Relaxed structures: Fe3N2

Films of Fe3N2 with (100) faces were cut to different thicknesses. Each has the bulk's composition, and bare surfaces. The in-plane lattice was held at the bulk's, and all atoms relaxed.

Fe3N2 (Pnma), spin-polarized, relaxed in PBEsol:
{"group": "Pnma", "cell": {"a": 5.689, "b": 2.627, "c": 10.995}, "sites": [["Fe", "4c", 0.0513, 0.25, 0.9027], ["Fe", "4c", 0.1492, 0.75, 0.5684], ["Fe", "4c", 0.1589, 0.25, 0.2678], ["N", "4c", 0.0975, 0.25, 0.7102], ["N", "4c", 0.2118, 0.25, 0.4426]]}

The (100) surface of Fe3N2 (Pnma), 5.7 Å film, spin-polarized, relaxed in PBEsol (doubtful):
20
Lattice="2.6268 0 0 0 10.9957 0 0 0 18.1058" pbc="T T F"
Fe 0.657 9.439 6.634
N 0.657 7.702 7.06
Fe 1.97 6.394 7.211
Fe 0.657 3.033 7.352
N 0.657 4.879 7.369
N 1.97 10.284 7.567
Fe 0.657 0.583 8.082
N 1.97 2.011 8.175
Fe 1.97 8.534 8.43
Fe 1.97 4.521 8.661
Fe 0.657 6.475 9.445
Fe 0.657 2.462 9.676
N 0.657 8.985 9.931
Fe 1.97 10.413 10.024
N 0.657 0.712 10.539
N 1.97 6.117 10.737
Fe 1.97 7.962 10.754
Fe 0.657 4.602 10.895
N 1.97 3.294 11.046
Fe 1.97 1.556 11.472

The (100) surface of Fe3N2 (Pnma), 5.7 Å film, spin-polarized, relaxed in r2SCAN (doubtful):
20
Lattice="2.7771 0 0 0 11.1864 0 0 0 18.1058" pbc="T T F"
Fe 0.694 9.477 6.396
Fe 0.694 3.118 7.218
N 0.694 5.034 7.181
Fe 2.083 6.387 7.265
N 2.083 10.44 7.327
N 0.694 7.856 7.376
Fe 0.694 0.525 7.792
N 2.083 1.894 8.153
Fe 2.083 8.748 8.466
Fe 2.083 4.447 8.715
Fe 0.694 6.739 9.391
Fe 0.694 2.439 9.639
N 0.694 9.293 9.953
Fe 2.083 10.661 10.314
N 2.083 3.331 10.729
N 0.694 0.746 10.779
Fe 0.694 4.799 10.841
N 2.083 6.153 10.924
Fe 2.083 8.069 10.887
Fe 2.083 1.709 11.709

The (100) surface of Fe3N2 (Pnma), 8.5 Å film, spin-polarized, relaxed in PBEsol (doubtful):
30
Lattice="2.6268 0 0 0 10.9957 0 0 0 20.9505" pbc="T T F"
Fe 0.657 9.562 6.589
N 0.657 7.785 6.933
Fe 1.97 6.424 7.166
Fe 0.657 3.114 7.41
N 0.657 4.953 7.38
N 1.97 10.347 7.565
Fe 0.657 0.63 8.233
N 1.97 2.063 8.196
Fe 1.97 8.537 8.264
Fe 1.97 4.656 8.709
Fe 0.657 6.716 9.508
Fe 0.657 2.532 9.719
N 0.657 8.684 9.774
Fe 1.97 10.171 10.023
N 0.657 0.603 10.193
N 1.97 6.1 10.757
Fe 0.657 4.673 10.927
N 1.97 3.186 11.177
Fe 1.97 8.03 11.231
Fe 1.97 1.218 11.443
Fe 0.657 10.154 12.241
Fe 0.657 3.039 12.687
Fe 1.97 6.128 12.718
N 0.657 7.561 12.754
N 0.657 4.849 13.386
Fe 1.97 8.612 13.541
N 1.97 10.451 13.571
Fe 0.657 0.926 13.784
N 1.97 2.287 14.017
Fe 1.97 4.064 14.361

The (100) surface of Fe3N2 (Pnma), 11.4 Å film, spin-polarized, relaxed in PBEsol (doubtful):
40
Lattice="2.6268 0 0 0 10.9957 0 0 0 23.7952" pbc="T T F"
Fe 1.97 6.864 6.11
N 0.657 8.223 6.405
Fe 0.657 10.074 6.412
N 1.97 0.229 6.657
N 0.657 5.625 6.919
Fe 0.657 1.388 7.307
Fe 0.657 3.9 7.65
Fe 1.97 8.526 7.886
N 1.97 2.614 8.15
Fe 1.97 5.887 8.259
N 0.657 9.097 9.115
Fe 0.657 2.424 9.652
Fe 0.657 7.387 9.714
Fe 1.97 10.072 10.101
N 0.657 0.581 10.22
Fe 0.657 4.966 10.223
N 1.97 6.389 10.606
N 1.97 3.555 10.661
Fe 1.97 1.063 11.464
Fe 1.97 7.802 11.828
Fe 0.657 3.193 11.967
Fe 0.657 9.933 12.331
N 0.657 7.44 13.134
N 0.657 4.607 13.189
Fe 1.97 6.029 13.572
N 1.97 10.415 13.575
Fe 0.657 0.924 13.695
Fe 1.97 3.609 14.081
Fe 1.97 8.572 14.143
N 1.97 1.898 14.681
Fe 0.657 5.108 15.537
N 0.657 8.381 15.645
Fe 0.657 2.47 15.909
Fe 1.97 7.096 16.146
Fe 1.97 9.608 16.488
N 1.97 5.371 16.877
N 0.657 10.767 17.138
Fe 1.97 0.922 17.383
N 1.97 2.772 17.391
Fe 0.657 4.131 17.685
